Relaxed structures: Cd3MnS3Se

Biaxial strain was applied to Cd3MnS3Se in the (001) plane. Positive strain is tensile. Indices refer to the conventional cell of the ordered crystal (Amm2). The atoms and the rest of the lattice relaxed, so that the only stress is the imposed one.

Cd3MnS3Se (Amm2), -1% biaxial strain in the (001) plane, spin-polarized, relaxed in PBEsol (VASP):
{"group": "Amm2", "cell": {"a": 4.078, "b": 8.14, "c": 11.779}, "sites": [["Cd", "2a", 0, 0, 0.0085], ["Cd", "4e", 0.5, 0.2399, 0.2468], ["Mn", "2a", 0, 0, 0.4986], ["S", "2b", 0.5, 0, 0.3852], ["S", "4d", 0, 0.2371, 0.6201], ["Se", "2b", 0.5, 0, 0.874]]}

Cd3MnS3Se (Amm2), +1% biaxial strain in the (001) plane, spin-polarized, relaxed in PBEsol (VASP):
{"group": "Amm2", "cell": {"a": 4.161, "b": 8.305, "c": 11.433}, "sites": [["Cd", "2a", 0, 0, 0.0089], ["Cd", "4e", 0.5, 0.2405, 0.2467], ["Mn", "2a", 0, 0, 0.4985], ["S", "2b", 0.5, 0, 0.3852], ["S", "4d", 0, 0.2373, 0.6198], ["Se", "2b", 0.5, 0, 0.8744]]}

Cd3MnS3Se (Amm2), +2% biaxial strain in the (001) plane, spin-polarized, relaxed in PBEsol (VASP):
{"group": "Amm2", "cell": {"a": 4.202, "b": 8.387, "c": 11.253}, "sites": [["Cd", "2a", 0, 0, 0.009], ["Cd", "4e", 0.5, 0.2406, 0.2466], ["Mn", "2a", 0, 0, 0.4985], ["S", "2b", 0.5, 0, 0.3853], ["S", "4d", 0, 0.2375, 0.6197], ["Se", "2b", 0.5, 0, 0.8745]]}

Cd3MnS3Se (Amm2), +2% biaxial strain in the (001) plane, other dimensions held, spin-polarized, relaxed in PBEsol (VASP):
{"group": "Amm2", "cell": {"a": 4.202, "b": 8.387, "c": 11.608}, "sites": [["Cd", "2a", 0, 0, 0.0082], ["Cd", "4e", 0.5, 0.2412, 0.2468], ["Mn", "2a", 0, 0, 0.499], ["S", "2b", 0.5, 0, 0.3847], ["S", "4d", 0, 0.2383, 0.62], ["Se", "2b", 0.5, 0, 0.8745]]}
